Relaxed structures: Y2AlBN4

Hydrostatic pressure was applied to Y2AlBN4. The atoms and the lattice relaxed at each pressure.

Y2AlBN4 (Cm), unstable to distortion according to a learned potential, relaxed in r2SCAN (VASP):
{"group": "Cm", "cell": {"a": 11.128, "b": 3.449, "c": 6.186, "beta": 117.13}, "sites": [["Al", "2a", 0.4064, 0, 0.7358], ["B", "2a", 0.2929, 0.5, 0.4284], ["N", "2a", 0.2254, 0, 0.5359], ["N", "2a", 0.2527, 0.5, 0.176], ["N", "2a", 0.4333, 0, 0.0448], ["N", "2a", 0.4432, 0.5, 0.6252], ["Y", "2a", 0.2068, 0, 0.9282], ["Y", "2a", 0.4993, 0.5, 0.2858]]}

Y2AlBN4 (Cm), at 2.5 GPa, relaxed in r2SCAN (VASP):
{"group": "Cm", "cell": {"a": 11.016, "b": 3.395, "c": 6.174, "beta": 116.86}, "sites": [["Al", "2a", 0.4083, 0, 0.7363], ["B", "2a", 0.2906, 0.5, 0.4303], ["N", "2a", 0.2266, 0, 0.5346], ["N", "2a", 0.2521, 0.5, 0.1775], ["N", "2a", 0.4332, 0, 0.0429], ["N", "2a", 0.445, 0.5, 0.6252], ["Y", "2a", 0.2054, 0, 0.9271], ["Y", "2a", 0.4989, 0.5, 0.2861]]}

Y2AlBN4 (Cm), at 2.5 GPa, relaxed in PBE (VASP):
{"group": "Cm", "cell": {"a": 11.089, "b": 3.415, "c": 6.196, "beta": 117.24}, "sites": [["Al", "2a", 0.4091, 0, 0.7381], ["B", "2a", 0.2902, 0.5, 0.4293], ["N", "2a", 0.2266, 0, 0.5319], ["N", "2a", 0.2518, 0.5, 0.1755], ["N", "2a", 0.4329, 0, 0.0456], ["N", "2a", 0.4449, 0.5, 0.625], ["Y", "2a", 0.2059, 0, 0.9273], ["Y", "2a", 0.4984, 0.5, 0.2874]]}

Y2AlBN4 (Cm), at 5 GPa, relaxed in r2SCAN (VASP):
{"group": "Cm", "cell": {"a": 10.916, "b": 3.352, "c": 6.159, "beta": 116.56}, "sites": [["Al", "2a", 0.4097, 0, 0.7364], ["B", "2a", 0.2889, 0.5, 0.4318], ["N", "2a", 0.2273, 0, 0.5345], ["N", "2a", 0.2516, 0.5, 0.1788], ["N", "2a", 0.4332, 0, 0.0413], ["N", "2a", 0.4464, 0.5, 0.6248], ["Y", "2a", 0.2043, 0, 0.9263], ["Y", "2a", 0.4987, 0.5, 0.2861]]}

Y2AlBN4 (Cm), at 5 GPa, relaxed in PBE (VASP):
{"group": "Cm", "cell": {"a": 10.989, "b": 3.37, "c": 6.182, "beta": 117.01}, "sites": [["Al", "2a", 0.4106, 0, 0.7385], ["B", "2a", 0.2885, 0.5, 0.4307], ["N", "2a", 0.2274, 0, 0.5316], ["N", "2a", 0.2513, 0.5, 0.1766], ["N", "2a", 0.4329, 0, 0.0441], ["N", "2a", 0.4464, 0.5, 0.6248], ["Y", "2a", 0.2047, 0, 0.926], ["Y", "2a", 0.4982, 0.5, 0.2876]]}

Y2AlBN4 (Cm), at 7.5 GPa, relaxed in r2SCAN (VASP):
{"group": "Cm", "cell": {"a": 10.82, "b": 3.316, "c": 6.143, "beta": 116.23}, "sites": [["Al", "2a", 0.4107, 0, 0.7362], ["B", "2a", 0.2876, 0.5, 0.4332], ["N", "2a", 0.2277, 0, 0.5352], ["N", "2a", 0.251, 0.5, 0.18], ["N", "2a", 0.4333, 0, 0.0399], ["N", "2a", 0.4475, 0.5, 0.6243], ["Y", "2a", 0.2034, 0, 0.9255], ["Y", "2a", 0.4988, 0.5, 0.2858]]}

Y2AlBN4 (Cm), at 7.5 GPa, relaxed in PBE (VASP):
{"group": "Cm", "cell": {"a": 10.895, "b": 3.331, "c": 6.166, "beta": 116.73}, "sites": [["Al", "2a", 0.4117, 0, 0.7386], ["B", "2a", 0.2872, 0.5, 0.432], ["N", "2a", 0.2279, 0, 0.5321], ["N", "2a", 0.2507, 0.5, 0.1777], ["N", "2a", 0.4329, 0, 0.0427], ["N", "2a", 0.4476, 0.5, 0.6244], ["Y", "2a", 0.2038, 0, 0.925], ["Y", "2a", 0.4982, 0.5, 0.2875]]}

Y2AlBN4 (Cm), at 10 GPa, relaxed in r2SCAN (VASP):
{"group": "Cm", "cell": {"a": 10.725, "b": 3.282, "c": 6.127, "beta": 115.83}, "sites": [["Al", "2a", 0.4114, 0, 0.7357], ["B", "2a", 0.2865, 0.5, 0.4346], ["N", "2a", 0.228, 0, 0.5362], ["N", "2a", 0.2505, 0.5, 0.1813], ["N", "2a", 0.4334, 0, 0.0383], ["N", "2a", 0.4485, 0.5, 0.6234], ["Y", "2a", 0.2026, 0, 0.9252], ["Y", "2a", 0.4991, 0.5, 0.2854]]}

Y2AlBN4 (Cm), at 10 GPa, relaxed in PBE (VASP):
{"group": "Cm", "cell": {"a": 10.805, "b": 3.298, "c": 6.148, "beta": 116.42}, "sites": [["Al", "2a", 0.4126, 0, 0.7385], ["B", "2a", 0.2861, 0.5, 0.4332], ["N", "2a", 0.2283, 0, 0.533], ["N", "2a", 0.2501, 0.5, 0.1787], ["N", "2a", 0.433, 0, 0.0415], ["N", "2a", 0.4486, 0.5, 0.6237], ["Y", "2a", 0.203, 0, 0.9242], ["Y", "2a", 0.4983, 0.5, 0.2873]]}
